Relaxed structures: Al2TiO5

In Al2TiO5, one Al atom in 12 was replaced by Zn, Cd or Sn. All runs used one cell of 48 atoms, in which the atoms and the lattice relaxed.

Al2TiO5 (Cmcm), relaxed in r2SCAN+D3(BJ):
{"group": "Cmcm", "cell": {"a": 3.586, "b": 9.318, "c": 9.637}, "sites": [["Al", "8f", 0, 0.1405, 0.0559], ["O", "4c", 0, 0.2351, 0.25], ["O", "8f", 0, 0.0446, 0.6171], ["O", "8f", 0, 0.3129, 0.5663], ["Ti", "4c", 0, 0.1847, 0.75]]}

Zn substituting for Al in Al2TiO5 (Cmcm), 1 in 12, spin-polarized, relaxed in r2SCAN:
48
Lattice="5.3992 4.6888 0.0203 -5.3992 4.6888 0.0203 0 0.0416 9.7396" pbc="T T T"
Al 0.02 1.31 0.544
Al -1.82 5.999 0.564
Zn 1.8 5.999 0.56
O 1.8 1.74 0.657
O -1.748 1.823 0.678
O -0.051 6.512 0.698
O 1.8 4.18 1.094
O -1.793 4.285 1.168
O -0.006 8.974 1.189
O 0.006 2.226 2.471
Ti -1.796 3 2.485
Ti 1.8 2.967 2.468
O -1.806 6.915 2.491
Ti -0.004 7.689 2.505
O 1.8 7.021 2.622
O 1.8 4.305 3.703
O -1.771 4.304 3.766
O -0.029 8.993 3.787
O 1.8 1.781 4.247
Al -0.002 1.341 4.346
O -1.783 1.791 4.253
Al 1.8 6.06 4.328
O -0.017 6.479 4.273
Al -1.798 6.03 4.366
Al -1.798 3.389 5.439
Al 1.8 3.405 5.405
O 0.01 2.955 5.54
O 1.8 7.651 5.547
Al -0.002 8.078 5.459
O -1.809 7.644 5.561
O 0.002 0.435 6.02
O -1.802 5.124 6.04
O 1.8 5.138 5.955
Ti -0.004 1.741 7.302
O -1.799 2.482 7.306
O 1.8 2.472 7.319
Ti -1.795 6.429 7.322
Ti 1.8 6.4 7.291
O -0.001 7.171 7.326
O 1.8 5.064 8.469
O -0.002 0.443 8.612
O -1.798 5.132 8.632
O 0.006 2.953 9.082
O -1.806 7.642 9.102
O 1.8 7.699 9.086
Al -1.775 3.41 9.234
Al 1.8 3.383 9.157
Al -0.025 8.099 9.254

Zn substituting for Al in Al2TiO5 (Cmcm), 1 in 12, spin-polarized, relaxed in PBEsol:
48
Lattice="5.4173 4.6949 0.0181 -5.4173 4.6949 0.0181 0 0.0373 9.7057" pbc="T T T"
Al 0.017 1.316 0.551
Al -1.823 6.011 0.569
Zn 1.806 6 0.557
O 1.806 1.747 0.655
O -1.756 1.828 0.68
O -0.05 6.523 0.698
O 1.806 4.178 1.091
O -1.804 4.289 1.167
O -0.002 8.984 1.186
O 0.007 2.224 2.459
Ti -1.804 2.993 2.472
Ti 1.806 2.961 2.461
O -1.813 6.919 2.477
Ti -0.001 7.688 2.49
O 1.806 7.031 2.61
O -1.777 4.305 3.745
O 1.806 4.308 3.683
O -0.029 9 3.763
O -1.79 1.791 4.235
O 1.806 1.781 4.23
Al -0.003 1.342 4.327
Al -1.803 6.037 4.345
Al 1.806 6.068 4.311
O -0.016 6.486 4.253
Al -1.804 3.389 5.42
Al 1.806 3.403 5.394
Al -0.002 8.084 5.438
O 0.009 2.954 5.521
O -1.815 7.649 5.539
O 1.806 7.656 5.529
O 1.806 5.144 5.94
O 0.002 0.434 6.006
O -1.808 5.129 6.024
Ti -0.005 1.748 7.277
O -1.803 2.486 7.281
O 1.806 2.476 7.288
Ti -1.8 6.443 7.295
Ti 1.806 6.421 7.269
O -0.003 7.181 7.299
O 1.806 5.068 8.431
O -0.002 0.444 8.577
O -1.804 5.139 8.596
O 0.005 2.953 9.047
O 1.806 7.702 9.036
Al 1.806 3.379 9.116
O -1.81 7.648 9.065
Al -1.788 3.407 9.192
Al -0.018 8.102 9.21

Zn substituting for Al in Al2TiO5 (Cmcm), 1 in 12, spin-polarized, relaxed in r2SCAN+D3(BJ):
48
Lattice="5.3918 4.6732 0.0188 -5.3918 4.6732 0.0188 0 0.0387 9.7016" pbc="T T T"
Al 0.02 1.305 0.545
Al -1.817 5.978 0.564
Zn 1.797 5.98 0.556
O 1.797 1.731 0.653
O -1.746 1.812 0.671
O -0.051 6.485 0.69
O 1.797 4.168 1.092
O -1.79 4.268 1.163
O -0.007 8.942 1.182
O 0.006 2.208 2.458
Ti 1.797 2.949 2.457
Ti -1.794 2.981 2.472
O -1.804 6.881 2.477
Ti -0.004 7.655 2.491
O 1.797 6.99 2.607
O -1.769 4.286 3.748
O 1.797 4.287 3.688
O -0.029 8.959 3.767
O -1.781 1.778 4.237
O 1.797 1.769 4.232
Al -0.002 1.334 4.327
Al -1.795 6.007 4.346
Al 1.797 6.036 4.309
O -0.016 6.452 4.256
Al -1.796 3.377 5.417
Al 1.797 3.391 5.387
Al -0.001 8.05 5.436
O 0.008 2.947 5.516
O -1.806 7.62 5.535
O 1.797 7.628 5.523
O 1.797 5.121 5.934
O 0.002 0.433 5.998
O -1.799 5.106 6.017
Ti -0.004 1.74 7.274
O -1.797 2.481 7.28
O 1.797 2.47 7.287
Ti -1.793 6.413 7.292
Ti 1.797 6.385 7.262
O -0.001 7.154 7.299
O 1.797 5.047 8.435
O 0 0.442 8.577
O -1.797 5.115 8.596
O 0.007 2.946 9.048
Al 1.797 3.371 9.121
O -1.805 7.619 9.067
O 1.797 7.675 9.051
Al -1.772 3.396 9.193
Al -0.025 8.069 9.211

Cd substituting for Al in Al2TiO5 (Cmcm), 1 in 12, spin-polarized, relaxed in r2SCAN:
48
Lattice="5.4098 4.7301 0.0506 -5.4098 4.7301 0.0506 0 0.1044 9.8479" pbc="T T T"
Al 0.054 1.278 0.453
Al -1.857 6.008 0.503
O 1.803 1.678 0.667
O -1.614 1.904 0.746
Cd 1.803 6 0.729
O -0.19 6.634 0.796
O 1.803 3.994 1.078
O -1.78 4.332 1.188
O -0.023 9.062 1.239
Ti 1.803 3.001 2.614
Ti -1.763 3.1 2.569
Ti -0.041 7.83 2.619
O 0.017 2.324 2.67
O -1.82 7.054 2.721
O 1.803 7.188 2.753
O -1.762 4.402 3.841
O 1.803 4.404 3.759
O -0.041 9.132 3.892
O -1.799 1.865 4.341
Al -0.013 1.407 4.415
O 1.803 1.835 4.376
Al 1.803 6.176 4.434
O -0.004 6.595 4.391
Al -1.791 6.137 4.465
Al -1.806 3.466 5.522
Al 1.803 3.478 5.511
O 0.003 3.028 5.634
Al 0.003 8.196 5.572
O -1.806 7.758 5.685
O 1.803 7.772 5.667
O 1.803 5.228 6.035
O -0.011 0.476 6.077
O -1.792 5.207 6.128
Ti -0.021 1.788 7.352
O -1.808 2.522 7.376
O 1.803 2.507 7.374
Ti -1.782 6.518 7.402
Ti 1.803 6.488 7.397
O 0.004 7.252 7.427
O 1.803 5.118 8.537
O -0.03 0.477 8.677
O -1.773 5.207 8.727
O 0.023 3.003 9.116
Al 1.803 3.43 9.185
O -1.826 7.733 9.166
O 1.803 7.846 9.19
Al -1.765 3.49 9.355
Al -0.038 8.22 9.406

Cd substituting for Al in Al2TiO5 (Cmcm), 1 in 12, spin-polarized, relaxed in PBEsol:
48
Lattice="5.4337 4.7334 0.038 -5.4337 4.7334 0.038 0 0.0789 9.7847" pbc="T T T"
Al 0.05 1.296 0.488
Al -1.861 6.029 0.526
O 1.811 1.693 0.675
O -1.638 1.91 0.732
Cd 1.811 6.008 0.696
O -0.174 6.643 0.77
O 1.811 4.01 1.068
O -1.794 4.333 1.182
O -0.018 9.067 1.22
Ti -1.773 3.076 2.537
O 0.016 2.29 2.609
Ti 1.811 2.972 2.571
O -1.827 7.023 2.647
Ti -0.038 7.809 2.575
O 1.811 7.187 2.717
O 1.811 4.381 3.711
O -1.764 4.385 3.801
O -0.048 9.118 3.839
O -1.805 1.85 4.298
O 1.811 1.816 4.331
O -0.006 6.583 4.336
Al -0.012 1.392 4.38
Al -1.799 6.125 4.418
Al 1.811 6.162 4.38
Al -1.812 3.448 5.482
Al 1.811 3.461 5.465
Al 0.001 8.182 5.52
O 0.004 3.009 5.589
O -1.816 7.742 5.626
O 1.811 7.757 5.616
O -0.011 0.461 6.05
O 1.811 5.219 5.983
O -1.8 5.194 6.088
Ti -0.019 1.782 7.313
O -1.812 2.516 7.333
O 1.811 2.496 7.325
Ti 1.811 6.493 7.338
Ti -1.792 6.515 7.351
O 0.001 7.25 7.371
O 1.811 5.104 8.453
O -0.027 0.471 8.627
O -1.785 5.204 8.665
O 0.022 2.991 9.062
Al 1.811 3.411 9.114
O -1.833 7.725 9.1
O 1.811 7.833 9.097
Al -1.779 3.473 9.272
Al -0.032 8.207 9.31

Cd substituting for Al in Al2TiO5 (Cmcm), 1 in 12, spin-polarized, relaxed in r2SCAN+D3(BJ):
48
Lattice="5.4061 4.7144 0.0435 -5.4061 4.7144 0.0435 0 0.09 9.7949" pbc="T T T"
Al 0.053 1.28 0.467
Al -1.855 5.994 0.511
O 1.802 1.668 0.678
O -1.618 1.895 0.734
Cd 1.802 5.98 0.717
O -0.184 6.609 0.778
O 1.802 3.98 1.066
O -1.777 4.316 1.179
O -0.025 9.03 1.223
Ti -1.761 3.074 2.545
O 0.016 2.291 2.636
Ti 1.802 2.966 2.585
Ti -0.041 7.788 2.588
O -1.818 7.005 2.68
O 1.802 7.157 2.728
O 1.802 4.376 3.725
O -1.757 4.377 3.813
O -0.045 9.091 3.857
O -1.798 1.846 4.313
O 1.802 1.814 4.348
Al -0.013 1.392 4.388
Al -1.789 6.107 4.432
Al 1.802 6.143 4.396
O -0.004 6.561 4.357
Al -1.804 3.447 5.488
Al 1.802 3.46 5.474
Al 0.002 8.161 5.531
O 0.004 3.012 5.596
O -1.806 7.727 5.64
O 1.802 7.743 5.628
O -0.012 0.467 6.048
O 1.802 5.205 5.994
O -1.79 5.181 6.092
Ti -0.02 1.78 7.316
O -1.804 2.517 7.342
O 1.802 2.498 7.332
Ti -1.782 6.494 7.36
Ti 1.802 6.472 7.35
O 0.002 7.231 7.385
O 1.802 5.095 8.478
O -0.029 0.47 8.633
O -1.773 5.185 8.677
O 0.025 2.987 9.071
Al 1.802 3.413 9.122
O -1.827 7.702 9.115
O 1.802 7.815 9.128
Al -1.766 3.467 9.291
Al -0.036 8.181 9.335

Sn substituting for Al in Al2TiO5 (Cmcm), 1 in 12, spin-polarized, relaxed in r2SCAN:
48
Lattice="5.4309 4.7248 0.0112 -5.4309 4.7248 0.0112 0 0.0232 9.732" pbc="T T T"
Al 0.049 1.291 0.509
Al -1.859 6.016 0.52
Sn 1.81 6.016 0.605
O 1.81 1.713 0.671
O -1.703 1.821 0.666
O -0.107 6.546 0.677
O 1.81 4.131 1.11
O -1.777 4.302 1.132
O -0.033 9.027 1.143
O 0.004 2.224 2.512
Ti 1.81 2.895 2.52
Ti -1.754 3.035 2.489
O -1.814 6.949 2.523
O 1.81 7.01 2.496
Ti -0.056 7.76 2.5
O 1.81 4.313 3.707
O -1.788 4.346 3.756
O -0.022 9.07 3.767
O -1.824 1.81 4.246
O 1.81 1.773 4.265
Al 1.81 6.06 4.335
O 0.014 6.534 4.257
Al -0.018 1.352 4.352
Al -1.792 6.077 4.363
Al -1.806 3.43 5.43
Al 1.81 3.424 5.416
Al -0.004 8.155 5.441
O 0.002 2.968 5.515
O -1.812 7.693 5.526
O 1.81 7.719 5.542
O -0.022 0.44 6.007
O -1.788 5.165 6.018
O 1.81 5.162 5.976
Ti 1.81 6.515 7.242
Ti -0.01 1.771 7.28
O -1.799 2.537 7.307
O 1.81 2.5 7.288
Ti -1.8 6.496 7.292
O -0.011 7.262 7.319
O 1.81 5.097 8.528
O -0.011 0.443 8.583
O -1.799 5.168 8.595
O 0.023 2.95 9.064
Al 1.81 3.359 9.12
O -1.833 7.675 9.075
O 1.81 7.731 9.08
Al -1.765 3.447 9.165
Al -0.046 8.172 9.176

Sn substituting for Al in Al2TiO5 (Cmcm), 1 in 12, spin-polarized, relaxed in PBEsol:
48
Lattice="5.4486 4.7308 0.0101 -5.4486 4.7308 0.0101 0 0.021 9.7008" pbc="T T T"
Al 0.049 1.301 0.521
Al -1.865 6.031 0.531
Sn 1.816 6.022 0.605
O 1.816 1.723 0.666
O -1.712 1.833 0.666
O -0.104 6.564 0.676
O 1.816 4.132 1.1
O -1.786 4.308 1.137
O -0.031 9.039 1.147
O 0.004 2.221 2.491
Ti 1.816 2.891 2.512
Ti -1.757 3.03 2.48
O -1.82 6.952 2.501
O 1.816 7.023 2.495
Ti -0.059 7.761 2.49
O -1.79 4.348 3.739
O 1.816 4.317 3.688
O -0.027 9.078 3.749
O -1.826 1.811 4.23
O 0.01 6.542 4.24
Al -0.017 1.351 4.338
O 1.816 1.773 4.25
Al -1.799 6.082 4.348
Al 1.816 6.072 4.311
Al -1.811 3.428 5.414
Al 1.816 3.423 5.4
Al -0.005 8.159 5.424
O 0.003 2.969 5.501
O -1.819 7.699 5.511
O 1.816 7.72 5.52
O -0.02 0.436 5.996
O -1.797 5.167 6.006
O 1.816 5.172 5.961
Ti 1.816 6.526 7.217
Ti -0.01 1.777 7.26
O -1.814 2.532 7.279
O 1.816 2.5 7.264
Ti -1.806 6.507 7.27
O -0.002 7.263 7.289
O 1.816 5.107 8.482
O -0.011 0.446 8.556
O -1.805 5.176 8.566
O 0.018 2.954 9.029
O -1.835 7.685 9.039
O 1.816 7.739 9.039
Al 1.816 3.356 9.085
Al -1.773 3.451 9.136
Al -0.043 8.182 9.146

Sn substituting for Al in Al2TiO5 (Cmcm), 1 in 12, spin-polarized, relaxed in r2SCAN+D3(BJ):
48
Lattice="5.4224 4.71 0.0104 -5.4224 4.71 0.0104 0 0.0215 9.6964" pbc="T T T"
Al 0.048 1.29 0.515
Al -1.855 6 0.526
Sn 1.807 5.996 0.601
O 1.807 1.704 0.665
O -1.703 1.813 0.662
O -0.105 6.523 0.672
O 1.807 4.116 1.106
O -1.774 4.288 1.13
O -0.033 8.998 1.14
O 0.005 2.207 2.494
Ti 1.807 2.879 2.508
Ti -1.751 3.02 2.479
O -1.812 6.917 2.504
O 1.807 6.986 2.489
Ti -0.056 7.73 2.49
O -1.783 4.329 3.741
O 1.807 4.297 3.689
O -0.025 9.039 3.751
O -1.819 1.798 4.23
O 1.807 1.761 4.249
O 0.012 6.508 4.241
Al -0.018 1.345 4.336
Al 1.807 6.041 4.316
Al -1.79 6.055 4.347
Al -1.803 3.417 5.413
Al 1.807 3.413 5.396
Al -0.005 8.127 5.423
O 0.003 2.96 5.491
O -1.811 7.67 5.502
O 1.807 7.697 5.514
O -0.022 0.437 5.988
O -1.785 5.147 5.998
O 1.807 5.145 5.952
Ti 1.807 6.498 7.214
Ti -0.011 1.769 7.256
O -1.796 2.536 7.278
O 1.807 2.495 7.262
Ti -1.797 6.479 7.266
O -0.011 7.246 7.289
O 1.807 5.079 8.493
O -0.012 0.443 8.554
O -1.795 5.153 8.564
O 0.021 2.945 9.034
O -1.829 7.655 9.044
O 1.807 7.712 9.046
Al 1.807 3.346 9.085
Al -1.763 3.437 9.13
Al -0.045 8.147 9.14
